Crystal record: NiSiP2 (P3m1)

The starting structure is a calculated one from the Alexandria database (agm002022867).

r2SCAN: meta-GGA DFT (our DFT code), gave the structure
HSE06: hybrid DFT (our DFT code), at the r2SCAN geometry
PBEsol: plane-wave DFT (our DFT code), relaxed for itself
PET-OMat-S: machine-learned potential, relaxed for itself

Computing times, on virtual CPUs of a shared AMD EPYC server
Method | k-points | One run
r2SCAN (our DFT code) | 13×13×6 | 47 s on 1 CPU
r2SCAN (VASP) | 13×13×6 | not given
PBEsol (our DFT code) | 13×13×6 | 25 s on 1 CPU
TASK (VASP) | 13×13×6 | not given
r2SCAN+rVV10 (our DFT code) | 13×13×6 | 27 s on 1 CPU
HSE06 (our DFT code) | 12×12×6 | 59 s on 4 CPUs
HSE03 (our DFT code) | 12×12×6 | 54 s on 4 CPUs
PET-OMat-S | n/a | under 1 s on 1 CPU
PBEsol+DMFT (w2dynamics) | 12×12×6 | not given
One run is the wall time to compute the 4-atom cell from scratch, at fixed geometry with those k-points, plus any analysis of its bands, orbitals and charges, which differs between methods. DMFT's k-points and times are for primitive cells, which can have fewer atoms, and one run covers its bands and all the iterations of its loop.

The properties listed below are for a state with no moment on Ni. The formation energy's elemental references include orthorhombic P. The Fermi velocity is from interpolated bands, which at times puts it 10 to 20% too low. HSE06 tends to make a metal's bands too wide and its moments too large, so a GGA is often nearer to measurement. The density of states is a broadened average over interpolated bands, and can be 20% or more from the value at the Fermi level itself.

The crystal is trigonal (P3m1). Its primitive cell in extended XYZ format, in Å:
4
Lattice="3.4709 0 0 -1.7354 3.0059 0 0 0 6.3955" pbc="T T T"
Si 0 2.004 3.102
P 0 0 4.142
P 0 2.004 0.846
Ni 0 0 6.395

Property | r2SCAN | HSE06 | PBEsol | PET-OMat-S
Formation energy (eV/atom) | −0.279 | n/a | −0.271 | −0.257
Volume per atom (Å³) | 16.68 | n/a | 16.43 | 16.95
Bulk modulus (GPa) | n/a | n/a | 115 | 103
Density of states at E_F (states/eV per atom) | 0.35 | 0.24 | 0.36 | n/a
Shear modulus (GPa) | n/a | n/a | 48 | 40
Debye temperature from elasticity (K) | n/a | n/a | 466 | 432
Highest phonon at Γ (cm⁻¹) | n/a | n/a | 540 | 523
Mean Fermi velocity (10⁵ m/s) | 5.8 | 7.6 | 5.8 | n/a

It has no band gap in r2SCAN. It has none in HSE06 or HSE03 either. Dynamical mean-field theory (PBEsol+DMFT in w2dynamics; U = 8.5 eV and J = 0.93 eV on Ni d; a static U of 2 eV on P p) describes the paramagnet at 600 K. Such results depend on U and J, and some true Mott insulators stay metals. The paramagnet is a Fermi liquid. It has a mass enhancement of 1.2 and no large unscreened d moment.

At 0 K, PBEsol finds no imaginary vibration at the zone centre.